Relaxed structures: GaSeI

In GaSeI, a fraction x of the Ga atoms was replaced by In. Every composition used one cell of 12 atoms with 4 of these sites, and the atoms and the lattice relaxed.

GaSeI (C2/m), relaxed in r2SCAN+D3(BJ) (our DFT code):
{"group": "C2/m", "cell": {"a": 15.073, "b": 3.918, "c": 7.072, "beta": 113.62}, "sites": [["Ga", "4i", 0.1784, 0, 0.057], ["I", "4i", 0.109, 0, 0.3225], ["Se", "4i", 0.143, 0.5, 0.8256]]}

GaSeI (started in C2/m), relaxed in HSE06+D3(BJ) (our DFT code):
{"group": "P-1", "cell": {"a": 3.88, "b": 6.928, "c": 7.667, "alpha": 64.56, "beta": 75.36, "gamma": 89.99}, "sites": [["Ga", "2i", 0.1776, 0.0556, 0.645], ["I", "2i", 0.1104, 0.3259, 0.7797], ["Se", "2i", 0.3617, 0.1859, 0.2762]]}

InGa3Se4I4 (P1), relaxed in rVV10 (our DFT code):
12
Lattice="-7.5836 -2.0276 1.1679 0.0079 8.084 0.0069 -5.3103 2.0107 -5.6075" pbc="T T T"
Ga -10.281 4.034 -4.519
In -10.453 8.064 -4.408
Se -7.797 4.039 -4.041
Se -7.734 8.049 -4.044
I -4.307 6.069 -3.707
I -4.522 2.028 -3.437
I -8.53 2.001 -0.808
I -8.484 6.054 -0.738
Se -5.038 0.066 -0.475
Se -5.055 3.971 -0.485
Ga -2.559 4.043 0.011
Ga -2.554 -0.014 0.053

InGa3Se4I4 (P1), relaxed in HSE06+D3(BJ) (our DFT code):
12
Lattice="-7.4027 -1.9694 1.2033 0.0043 7.8638 0.0046 -5.1378 1.9598 -5.4815" pbc="T T T"
Ga -9.996 3.929 -4.407
In -10.176 7.849 -4.295
Se -7.578 3.938 -3.916
Se -7.528 7.833 -3.916
I -4.149 5.904 -3.668
I -4.347 1.97 -3.39
I -8.337 1.954 -0.688
I -8.286 5.895 -0.611
Se -4.925 3.867 -0.457
Se -4.903 0.061 -0.446
Ga -2.491 -0.012 0.101
Ga -2.501 3.936 0.05

InGaSe2I2 (P1), relaxed in r2SCAN+D3(BJ) (our DFT code):
12
Lattice="-7.5693 -2.0142 1.2162 0.0002 8.0554 -0.0006 -5.2893 2.014 -5.7439" pbc="T T T"
In -10.416 4.028 -4.629
In -10.416 8.056 -4.629
Se -7.76 4.028 -4.199
Se -7.76 8.056 -4.199
I -4.368 2.013 -3.667
I -4.368 6.04 -3.667
Se -4.971 0 -0.55
I -8.498 2.014 -0.619
Se -4.971 4.028 -0.551
I -8.497 6.041 -0.619
Ga -2.563 0 0.08
Ga -2.563 4.028 0.08

InGaSe2I2 (P1), relaxed in rVV10 (our DFT code):
12
Lattice="-7.6381 -2.0494 1.2978 0.0003 8.1965 -0.0003 -5.2416 2.049 -5.5329" pbc="T T T"
In -10.404 4.098 -4.325
In -10.404 8.196 -4.325
Se -7.692 4.098 -3.937
Se -7.692 8.196 -3.937
I -4.377 2.049 -3.441
I -4.377 6.147 -3.441
I -8.544 2.048 -0.586
I -8.544 6.147 -0.586
Se -5.05 0 -0.501
Se -5.05 4.098 -0.502
Ga -2.571 0 0.084
Ga -2.571 4.098 0.084

InGaSe2I2 (P1), relaxed in HSE06+D3(BJ) (our DFT code):
12
Lattice="-7.4296 -1.9914 1.325 -0.0008 7.9681 -0.001 -5.0588 1.9931 -5.4275" pbc="T T T"
In -10.11 3.985 -4.251
In -10.11 7.969 -4.252
Se -7.467 3.986 -3.828
Se -7.467 7.97 -3.829
I -4.191 1.992 -3.411
I -4.192 5.976 -3.411
Se -4.897 0 -0.486
I -8.305 1.994 -0.465
Se -4.897 3.984 -0.487
I -8.306 5.978 -0.466
Ga -2.496 0 0.132
Ga -2.497 3.984 0.132

InGaSe2I2 (P1), relaxed in LDA (CP2K):
12
Lattice="-7.3182 -1.9897 1.3157 0.0004 7.9576 0.0006 -5.0007 1.9885 -5.5116" pbc="T T T"
In -10.089 3.978 -4.441
In -10.089 7.956 -4.441
Se -7.426 3.977 -3.875
Se -7.425 7.956 -3.874
I -4.109 1.99 -3.442
I -4.109 5.969 -3.442
Se -4.789 0 -0.589
Se -4.789 3.979 -0.589
I -8.099 1.988 -0.422
I -8.099 5.967 -0.422
Ga -2.444 -0.001 0.183
Ga -2.444 3.978 0.183

In3GaSe4I4 (P1), relaxed in rVV10 (our DFT code):
12
Lattice="-7.7226 -2.0942 1.4 0.0085 8.3477 0.0059 -5.2034 2.077 -5.4304" pbc="T T T"
In -10.431 8.336 -4.208
In -10.41 4.164 -4.13
Se -7.701 4.257 -3.705
Se -7.731 8.235 -3.719
I -4.376 2.076 -3.441
I -4.322 6.271 -3.35
I -8.494 6.242 -0.644
Se -5.161 0.029 -0.412
I -8.683 2.061 -0.395
Se -5.104 4.147 -0.428
In -2.458 0.002 0.115
Ga -2.634 4.163 0.17

In3GaSe4I4 (P1), relaxed in HSE06+D3(BJ) (our DFT code):
12
Lattice="-7.506 -2.033 1.4188 0.0042 8.1172 0.003 -5.0257 2.0241 -5.3293" pbc="T T T"
In -10.138 8.113 -4.151
In -10.104 4.053 -4.05
Se -7.469 4.144 -3.605
Se -7.512 8.018 -3.623
I -4.208 2.02 -3.423
I -4.152 6.098 -3.321
I -8.265 6.079 -0.544
Se -4.996 0.036 -0.396
Se -4.953 4.025 -0.41
I -8.44 2.011 -0.295
In -2.373 0.004 0.162
Ga -2.557 4.05 0.211

InSeI (C2/m), relaxed in r2SCAN+D3(BJ) (our DFT code):
{"group": "C2/m", "cell": {"a": 15.14, "b": 4.182, "c": 7.346, "beta": 116.45}, "sites": [["I", "4i", 0.1096, 0, 0.8916], ["In", "4i", 0.1699, 0, 0.2952], ["Se", "4i", 0.1338, 0.5, 0.4703]]}

InSeI (C2/m), relaxed in rVV10 (our DFT code):
{"group": "C2/m", "cell": {"a": 14.866, "b": 4.248, "c": 7.288, "beta": 114.61}, "sites": [["I", "4i", 0.1108, 0, 0.8805], ["In", "4i", 0.1714, 0, 0.2913], ["Se", "4i", 0.1293, 0.5, 0.4686]]}

InSeI (started in C2/m), relaxed in BEEF-vdW (VASP):
{"group": "P-1", "cell": {"a": 4.273, "b": 7.785, "c": 8.444, "alpha": 114.19, "beta": 104.64, "gamma": 90.01}, "sites": [["I", "2i", 0.1054, 0.3137, 0.2107], ["In", "2i", 0.1729, 0.0491, 0.3456], ["Se", "2i", 0.3565, 0.1806, 0.7131]]}

InSeI (started in C2/m), relaxed in HSE06+D3(BJ) (our DFT code):
{"group": "P-1", "cell": {"a": 4.13, "b": 7.187, "c": 7.531, "alpha": 114.07, "beta": 105.9, "gamma": 90.0}, "sites": [["I", "2i", 0.111, 0.887, 0.2219], ["In", "2i", 0.17, 0.293, 0.3399], ["Se", "2i", 0.3702, 0.5301, 0.7406]]}

InSeI (C2/m), relaxed in LDA (CP2K):
{"group": "C2/m", "cell": {"a": 14.413, "b": 4.145, "c": 7.353, "beta": 118.29}, "sites": [["I", "4i", 0.1064, 0, 0.8976], ["In", "4i", 0.1479, 0, 0.3015], ["Se", "4i", 0.1376, 0.5, 0.5067]]}
